Relaxed structures: HfPdIn

Films of HfPdIn with (10-10) faces were cut to different thicknesses. Each has the bulk's composition, and bare surfaces. Indices refer to the conventional cell of the ordered crystal (P-62m). The in-plane lattice was held at the bulk's, and all atoms relaxed.

HfPdIn (P-62m), relaxed in PBEsol:
{"group": "P-62m", "cell": {"a": 7.57, "c": 3.366}, "sites": [["Hf", "3f", 0, 0.3899, 0], ["In", "3g", 0, 0.7239, 0.5], ["Pd", "1a", 0, 0, 0], ["Pd", "2d", "1/3", "2/3", 0.5]]}

The (10-10) surface of HfPdIn (P-62m), 6.6 Å film, relaxed in r2SCAN:
9
Lattice="7.5018 0 0 0 3.5181 0 0 0 18.1125" pbc="T T F"
Hf 5.36 0 6.672
In 2.787 1.759 6.922
Pd 0.007 1.759 7.059
Hf 0.806 0 9.056
Pd 3.547 0 9.056
In 5.596 1.759 9.056
Pd 0.007 1.759 11.053
In 2.787 1.759 11.191
Hf 5.36 0 11.441

The (10-10) surface of HfPdIn (P-62m), 6.6 Å film, relaxed in PBEsol:
9
Lattice="7.5698 0 0 0 3.3661 0 0 0 18.1125" pbc="T T F"
Hf 5.386 0 6.639
In 2.78 1.683 6.892
Pd 0.001 1.683 7.036
Hf 0.864 0 9.056
Pd 3.594 0 9.056
In 5.701 1.683 9.056
Pd 0.001 1.683 11.076
In 2.78 1.683 11.22
Hf 5.386 0 11.474

The (10-10) surface of HfPdIn (P-62m), 13.1 Å film, relaxed in r2SCAN:
18
Lattice="7.5018 0 0 0 3.5181 0 0 0 24.6682" pbc="T T F"
Hf 5.38 0 6.718
In 2.763 1.759 6.944
Pd 7.471 1.759 7.05
Hf 0.817 0 8.956
Pd 3.683 0 9.004
In 5.726 1.759 9.207
In 2.724 1.759 10.808
Pd 0.001 1.759 11.267
Hf 5.193 0 11.718
Hf 1.442 0 12.95
Pd 3.752 1.759 13.401
In 6.475 1.759 13.86
In 1.975 1.759 15.461
Hf 4.568 0 15.712
Pd 7.433 0 15.664
Pd 3.721 1.759 17.619
In 6.514 1.759 17.724
Hf 1.629 0 17.95

The (10-10) surface of HfPdIn (P-62m), 13.1 Å film, relaxed in PBEsol:
18
Lattice="7.5698 0 0 0 3.3661 0 0 0 24.6682" pbc="T T F"
Hf 5.401 0 6.673
In 2.763 1.683 6.875
Pd 7.535 1.683 7.006
Hf 0.86 0 8.947
Pd 3.714 0 8.982
In 5.813 1.683 9.178
In 2.738 1.683 10.832
Pd 0.006 1.683 11.251
Hf 5.236 0 11.678
Hf 1.451 0 12.99
Pd 3.791 1.683 13.417
In 6.523 1.683 13.836
In 2.028 1.683 15.49
Hf 4.645 0 15.721
Pd 7.499 0 15.686
Pd 3.75 1.683 17.662
In 6.547 1.683 17.793
Hf 1.616 0 17.995

The (10-10) surface of HfPdIn (P-62m), 19.7 Å film, relaxed in r2SCAN:
27
Lattice="7.5018 0 0 0 3.5181 0 0 0 31.2238" pbc="T T F"
Hf 5.395 0 6.74
In 2.78 1.759 6.976
Pd 7.484 1.759 7.076
Hf 0.836 0 8.976
Pd 3.697 0 9.035
In 5.744 1.759 9.232
In 2.726 1.759 10.836
Pd 0.01 1.759 11.307
Hf 5.193 0 11.71
Hf 1.473 0 13.002
Pd 3.723 1.759 13.45
In 6.464 1.759 13.858
Hf 4.496 0 15.612
Pd 7.48 0 15.612
In 2.002 1.759 15.612
In 6.464 1.759 17.366
Pd 3.723 1.759 17.774
Hf 1.473 0 18.222
Hf 5.193 0 19.514
Pd 0.01 1.759 19.916
In 2.726 1.759 20.388
In 5.744 1.759 21.992
Hf 0.836 0 22.248
Pd 3.697 0 22.188
Pd 7.484 1.759 24.148
In 2.78 1.759 24.248
Hf 5.395 0 24.484

The (10-10) surface of HfPdIn (P-62m), 19.7 Å film, relaxed in PBEsol:
27
Lattice="7.5698 0 0 0 3.3661 0 0 0 31.2238" pbc="T T F"
Hf 5.417 0 6.673
In 2.781 1.683 6.883
Pd 7.552 1.683 7.003
Hf 0.873 0 8.943
Pd 3.724 0 8.993
In 5.828 1.683 9.175
In 2.735 1.683 10.839
Pd 0.015 1.683 11.258
Hf 5.227 0 11.643
Hf 1.466 0 13.021
Pd 3.758 1.683 13.432
In 6.509 1.683 13.807
Hf 4.594 0 15.612
Pd 7.552 0 15.612
In 2.064 1.683 15.612
In 6.509 1.683 17.417
Pd 3.758 1.683 17.791
Hf 1.466 0 18.202
Hf 5.227 0 19.581
Pd 0.015 1.683 19.966
In 2.735 1.683 20.385
In 5.828 1.683 22.049
Pd 3.724 0 22.231
Hf 0.873 0 22.281
Pd 7.552 1.683 24.221
In 2.781 1.683 24.341
Hf 5.417 0 24.551
